Tetragonal Al2Ir from first principles

This crystal was built from Al2Cu (I4/mcm) by relaxing it anew from a structure of space group I41/amd, then replacing Cu by Ir.

Structure relaxed by r2SCAN in the program VASP. Relaxed separately: PBEsol (VASP) and the machine-learned potential MACE-MPA-0.

Computing times, on virtual CPUs of a shared Intel Xeon server
Method | k-points | One run
r2SCAN (VASP) | 13×13×13 | 4.2 min on 4 CPUs
PBEsol (VASP) | 13×13×13 | 2.5 min on 1 CPU
MACE-MPA-0 | n/a | under 1 s on 1 CPU
One run is the wall time to compute the 6-atom cell from scratch, at fixed geometry with those k-points, plus any analysis of its bands, orbitals and charges, which differs between methods.

A machine-learned potential finds that this structure, once disturbed, distorts and gains at least 12 meV per atom. The density of states is a broadened average over interpolated bands, and can be 20% or more from the value at the Fermi level itself.

Method | Formation energy (eV/atom) | Volume per atom (Å³) | Density of states at E_F (states/eV per atom)
r2SCAN | −0.633 | 15.53 | 0.36
PBEsol | −0.563 | 15.43 | 0.39
MACE-MPA-0 | −0.594 | 15.75 | n/a

It has no band gap in r2SCAN.

At 0 K, MACE-MPA-0 finds it unstable against strain.

The crystal is tetragonal (I41/amd). Its primitive cell in extended XYZ format, in Å:
6
Lattice="0 -2.8786 0 -2.8786 0 0 1.4393 -1.4393 -11.2422" pbc="T T T"
Al 0 -2.879 -1.592
Al -1.439 -2.879 -4.029
Al -1.439 -2.879 -7.213
Al -1.439 -1.439 -9.65
Ir 0 -1.439 -5.621
Ir -1.439 -1.439 0